Crystal record: Sn6ZnS7 (I-4m2)

This crystal was modelled from Cd6ZnS7 (I-4m2; itself made from CdS by substitution) by replacing Cd by Sn.

How was it computed?
We optimised the atoms and lattice with plane-wave LDA in VASP, keeping the symmetry.

Computing times, on virtual CPUs of a shared server
Method | k-points | One run
LDA (VASP) | 7×7×7 | 3.6 min on 6 CPUs
One run is the wall time to compute the 14-atom cell from scratch, at fixed geometry with those k-points, plus any analysis of its bands, orbitals and charges, which differs between methods.

The cell's proportions changed by 39% as it relaxed. A machine-learned potential finds that this structure, once disturbed, distorts and gains at least 220 meV per atom. The density of states is a broadened average over interpolated bands, and can be 20% or more from the value at the Fermi level itself. The formation energy's elemental references include the S8 molecule.

Where are the atoms?
{"space_group": "I-4m2 (No. 119)", "abc_angstrom": [3.747, 3.747, 51.89], "angles": [90, 90, 90], "sites": [["S", "4f", 0, 0.5, 0.1025], ["S", "4f", 0.5, 0, 0.1758], ["S", "2c", 0, 0.5, 0.25], ["S", "4f", 0.5, 0, 0.0255], ["Zn", "2a", 0, 0, 0], ["Sn", "4e", 0, 0, 0.4371], ["Sn", "4e", 0, 0, 0.1382], ["Sn", "4e", 0, 0, 0.2873]]}

What does the calculation predict?
Method | Formation energy (eV/atom) | Volume per atom (Å³) | Density of states within 0.4 eV of E_F (states/eV per atom)
LDA | −0.275 | 26.02 | 0.31

It has no band gap in LDA, and the states at the Fermi level are mainly Sn p and S p. The machine-learned potential MACE-MPA-0 has no result, as it relaxes the crystal to another structure.